Relaxed structures: Pb4TeSSe2

Films of Pb4TeSSe2 with (100) faces were cut to different thicknesses. Each has the bulk's composition, and bare surfaces. Indices refer to the conventional cell of the ordered crystal (I4/mmm). On the tetragonal axes of the simpler crystal in which Te and S aren't told apart, (100) is of the type {110}. The in-plane lattice was held at the bulk's, and all atoms relaxed.

Pb4TeSSe2 (I4/mmm), relaxed in PBEsol (Quantum ESPRESSO):
{"group": "I4/mmm", "cell": {"a": 6.158, "c": 12.246}, "sites": [["Pb", "4c", 0, 0.5, 0], ["Pb", "4e", 0, 0, 0.2356], ["S", "2a", 0, 0, 0], ["Se", "4d", 0, 0.5, 0.25], ["Te", "2b", 0, 0, 0.5]]}

The (100) surface of Pb4TeSSe2 (I4/mmm), 6.2 Å film, relaxed in PBEsol (Quantum ESPRESSO):
16
Lattice="12.2461 0 0 0 6.158 0 0 0 16.0826" pbc="T T F"
Te 3.062 3.849 6.244
Pb 3.062 0.77 6.585
Se 6.141 0.77 6.647
Se 12.228 0.77 6.647
Pb 6.286 3.849 6.663
Pb 12.083 3.849 6.663
S 9.185 3.849 6.833
Pb 9.185 0.77 6.863
S 3.062 0.77 9.249
Pb 3.062 3.849 9.22
Pb 0.163 0.77 9.42
Pb 5.96 0.77 9.42
Se 0.018 3.849 9.435
Se 6.105 3.849 9.435
Pb 9.185 3.849 9.497
Te 9.185 0.77 9.839

The (100) surface of Pb4TeSSe2 (I4/mmm), 9.2 Å film, relaxed in PBEsol (Quantum ESPRESSO):
24
Lattice="12.2461 0 0 0 6.158 0 0 0 19.1652" pbc="T T F"
Te 3.062 3.849 6.377
Pb 9.185 0.77 6.538
Se 6.15 0.77 6.604
Se 12.219 0.77 6.604
Pb 6.291 3.849 6.668
S 9.185 3.849 6.701
Pb 12.078 3.849 6.668
Pb 3.062 0.77 6.769
Pb 0.112 0.77 9.583
S 3.062 0.77 9.583
Pb 6.011 0.77 9.583
Te 9.185 0.77 9.583
Se 0.014 3.849 9.583
Pb 3.062 3.849 9.583
Se 6.109 3.849 9.583
Pb 9.185 3.849 9.583
Pb 3.062 0.77 12.397
Pb 6.291 3.849 12.497
S 9.185 3.849 12.464
Pb 12.078 3.849 12.497
Se 6.15 0.77 12.561
Pb 9.185 0.77 12.627
Se 12.219 0.77 12.561
Te 3.062 3.849 12.788

The (100) surface of Pb4TeSSe2 (I4/mmm), 12.3 Å film, relaxed in PBEsol (Quantum ESPRESSO):
32
Lattice="12.2461 0 0 0 6.158 0 0 0 22.2477" pbc="T T F"
Te 3.062 3.849 6.165
Se 6.141 0.77 6.637
Se 12.228 0.77 6.637
Pb 3.062 0.77 6.663
Pb 9.185 0.77 6.704
Pb 6.277 3.849 6.664
Pb 12.093 3.849 6.664
S 9.185 3.849 6.809
Pb 3.062 3.849 9.255
S 3.062 0.77 9.394
Pb 0.153 0.77 9.488
Pb 5.97 0.77 9.488
Se 0.024 3.849 9.49
Se 6.1 3.849 9.49
Pb 9.185 3.849 9.541
Te 9.185 0.77 9.699
Te 3.062 3.849 12.549
Pb 3.062 0.77 12.706
Se 6.147 0.77 12.757
Se 12.223 0.77 12.757
Pb 6.276 3.849 12.76
Pb 12.093 3.849 12.76
S 9.185 3.849 12.854
Pb 9.185 0.77 12.993
S 3.062 0.77 15.438
Pb 3.062 3.849 15.544
Pb 0.154 0.77 15.584
Pb 5.97 0.77 15.584
Se 0.018 3.849 15.611
Se 6.105 3.849 15.611
Pb 9.185 3.849 15.585
Te 9.185 0.77 16.083

The (100) surface of Pb4TeSSe2 (I4/mmm), 15.4 Å film, relaxed in PBEsol (Quantum ESPRESSO):
40
Lattice="12.2461 0 0 0 6.158 0 0 0 25.3303" pbc="T T F"
Te 3.062 3.849 6.302
Pb 9.185 0.77 6.532
Se 6.133 0.77 6.645
Se 12.236 0.77 6.645
Pb 6.282 3.849 6.709
Pb 12.087 3.849 6.709
Pb 3.062 0.77 6.804
S 9.185 3.849 6.769
Pb 3.062 3.849 9.449
Te 9.185 0.77 9.518
Pb 0.137 0.77 9.556
S 3.062 0.77 9.594
Pb 5.986 0.77 9.556
Se 0.014 3.849 9.579
Se 6.109 3.849 9.579
Pb 9.185 3.849 9.57
Pb 3.062 0.77 12.665
Se 6.139 0.77 12.665
Pb 9.185 0.77 12.665
Se 12.23 0.77 12.665
Te 3.062 3.849 12.665
Pb 6.292 3.849 12.665
S 9.185 3.849 12.665
Pb 12.077 3.849 12.665
S 3.062 0.77 15.736
Pb 0.137 0.77 15.774
Pb 5.986 0.77 15.774
Te 9.185 0.77 15.812
Se 0.014 3.849 15.752
Se 6.109 3.849 15.752
Pb 9.185 3.849 15.761
Pb 3.062 3.849 15.882
Pb 3.062 0.77 18.527
Pb 6.282 3.849 18.621
S 9.185 3.849 18.561
Pb 12.087 3.849 18.621
Se 6.133 0.77 18.686
Se 12.236 0.77 18.686
Pb 9.185 0.77 18.798
Te 3.062 3.849 19.028
